Relaxed structures: ZrCo6Ge3Si3

In ZrCo6Ge3Si3, every Zr atom was replaced by Ti or Hf. Each began in the structure of ZrCo6Ge3Si3, and the atoms and the lattice relaxed within its symmetry.

TiCo6Ge3Si3 (P-6m2), relaxed in PBEsol (VASP):
{"group": "P-6m2", "cell": {"a": 4.888, "c": 7.481}, "sites": [["Co", "6n", 0.0019, 0.5009, 0.2443], ["Ge", "1f", "2/3", "1/3", 0.5], ["Ge", "2g", 0, 0, 0.3345], ["Si", "1c", "1/3", "2/3", 0], ["Si", "1d", "1/3", "2/3", 0.5], ["Si", "1e", "2/3", "1/3", 0], ["Ti", "1a", 0, 0, 0]]}

HfCo6Ge3Si3 (P-6m2), relaxed in r2SCAN (VASP):
{"group": "P-6m2", "cell": {"a": 4.932, "c": 7.545}, "sites": [["Co", "6n", 0.002, 0.501, 0.2451], ["Ge", "1f", "2/3", "1/3", 0.5], ["Ge", "2g", 0, 0, 0.3408], ["Hf", "1a", 0, 0, 0], ["Si", "1c", "1/3", "2/3", 0], ["Si", "1d", "1/3", "2/3", 0.5], ["Si", "1e", "2/3", "1/3", 0]]}

HfCo6Ge3Si3 (P-6m2), relaxed in PBEsol (VASP):
{"group": "P-6m2", "cell": {"a": 4.912, "c": 7.554}, "sites": [["Co", "6n", 0.0019, 0.501, 0.2449], ["Ge", "1f", "2/3", "1/3", 0.5], ["Ge", "2g", 0, 0, 0.3406], ["Hf", "1a", 0, 0, 0], ["Si", "1c", "1/3", "2/3", 0], ["Si", "1d", "1/3", "2/3", 0.5], ["Si", "1e", "2/3", "1/3", 0]]}
